Sc2OS2 (P4/nmm)

This crystal was modelled from Bi2OS2 (P4/nmm) by replacing Bi by Sc.

Method
We optimised the atoms and lattice with plane-wave r2SCAN+D3(BJ) in our DFT code, keeping the symmetry. We then ran TASK (VASP) on the result. For comparison we relaxed it with rVV10 (our DFT code) and the hybrid HSE06+D3(BJ) (our DFT code).

Computing times, on virtual CPUs of a shared AMD EPYC server
Method | k-points | One run
r2SCAN+D3(BJ) (our DFT code) | 8×8×3 | 32 s on 1 CPU
rVV10 (our DFT code) | 8×8×3 | 21 s on 1 CPU
r2SCAN (our DFT code) | 8×8×3 | 24 s on 1 CPU
TASK (VASP) | 8×8×3 | not given
HISS (our DFT code) | 8×8×3 | 60 s on 4 CPUs
HSE06+D3(BJ) (our DFT code) | 8×8×3 | 1.7 min on 4 CPUs
One run is the wall time to compute the 10-atom cell from scratch, at fixed geometry with those k-points, plus any analysis of its bands, orbitals and charges, which differs between methods.

The formation energy's elemental references include the S8 molecule. HSE06+D3(BJ) (our DFT code): In tests on layered crystals, this functional made a layer's own lattice about 1% too small, and put the layers about 3% too close. TASK is a meta-GGA for band gaps, whose exchange depends strongly on the kinetic energy density, with LDA correlation. The density of states is a broadened average over interpolated bands, and can be 20% or more from the value at the Fermi level itself.

Properties
Property | r2SCAN+D3(BJ) | rVV10 | TASK | HSE06+D3(BJ)
Band gap (eV) | 0.00 | 0.00 | 0.37 | n/a
Formation energy (eV/atom) | −2.738 | −2.544 | n/a | −2.737
Volume per atom (Å³) | 17.00 | 17.59 | n/a | 16.55
Bulk modulus (GPa) | 98 | 89 | n/a | 103
Density of states at E_F (states/eV per atom) | 0.14 | 0.18 | n/a | n/a
Shear modulus (GPa) | 34 | 29 | n/a | 30
Highest phonon at Γ (cm⁻¹) | n/a | 572 | n/a | 625

It has no band gap in r2SCAN+D3(BJ), and the states at the Fermi level are mainly S p.

Stability
At 0 K, rVV10 finds no imaginary vibration at the zone centre.

Structure
The crystal is tetragonal (P4/nmm). Its primitive cell in fractional coordinates:
a, b, c = 3.614, 3.614, 13.016 Å; α, β, γ = 90°, 90°, 90°
O 0 0 0
O 0.5 0.5 0
S 0.5 0 0.4093
S 0 0.5 0.5907
S 0.5 0 0.8042
S 0 0.5 0.1958
Sc 0.5 0 0.0788
Sc 0 0.5 0.9212
Sc 0.5 0 0.6246
Sc 0 0.5 0.3754